Orthorhombic Eu2CrC4 from first principles

The starting structure is that of Ho2FeC4 (Ibam), with Ho replaced by Eu, and Fe replaced by Cr.

Method
VASP relaxed the atoms and the lattice in PBE+U, with PBE PAW potentials (C, Cr_pv, Eu), a 520 eV cutoff, Gaussian smearing of 0.1 eV, U = 6 eV on Eu f and 6×6×6 k-points along the computed cell's own vectors. The spins are collinear and spin–orbit coupling is left out, so no moment has an orbital part. An atom's moment is the part within a sphere round it, so the atoms' moments needn't add up to the cell's. In a test, such moments on V to Ni lay typically 0.2 to 0.4 μB from measured ordered moments. In a test, a search of spin orders like the one below ended with antiparallel spins for three in four known antiferromagnets, and with parallel ones for seven in eight ferromagnets.

Computing times, on virtual CPUs of a shared server
Method | k-points | Work | Runs | Total CPU time
PBE+U (VASP) | 6×6×6 | 1 cell of 14 atoms, relaxed | 10 | 44 h
A total includes any relaxation, mostly from another method's geometry, and further runs for band edges, spin states, other properties or references, whose cells and meshes can differ.

A machine-learned potential finds that the relaxed structure, once disturbed, distorts and gains about 6 meV per atom or more. The PBE+U formation energy is against the pure elements, each relaxed by the same method, and has no fitted corrections. In a test on known compounds, such values lay typically 0.05 eV per atom from measured enthalpies, and over 0.18 in one case of ten.

Results
Property | Method and value
Net spin moment of the 14-atom cell | PBE+U gives 21.43 μB
Formation energy | PBE+U gives 0.113 eV/atom
Volume | PBE+U gives 16.12 Å³ per atom

In PBE+U the state given has antiparallel spins that don't cancel, and no gap or one of under 0.1 eV. Its spins started with sizes of 3 μB on Cr and 7 μB on Eu. The crystal was first relaxed from a start with the spin of Eu opposed to those of the 3d metals, and two other patterns of signs were then tried at that geometry. The first state is the one given. The nearest other had antiparallel spins that cancel, and lay 14 meV per atom of Cr or Eu above it. An order that wasn't tried may lie lower. The relaxation kept the symmetry of the atoms and their starting spins. Any distortions of under 0.02 Å were then averaged out.

As the formation energy is positive, the crystal is unstable against its elements in this method.

Structure
The crystal is orthorhombic, Ibam (No. 72), with a = 8.046 Å, b = 10.330 Å, c = 5.432 Å. These and the sites are of the conventional cell, and the computed one has 14 atoms.

Element | Site | Position | Spin moment in PBE+U (μB)
C | 8j | 0.1742, 0.3811, 0 | −0.15
C | 8j | 0.3281, 0.4240, 0 | 0.08
Cr | 4a | 0, 0, 1/4 | −2.86
Eu | 8j | 0.3508, 0.1502, 0 | 6.67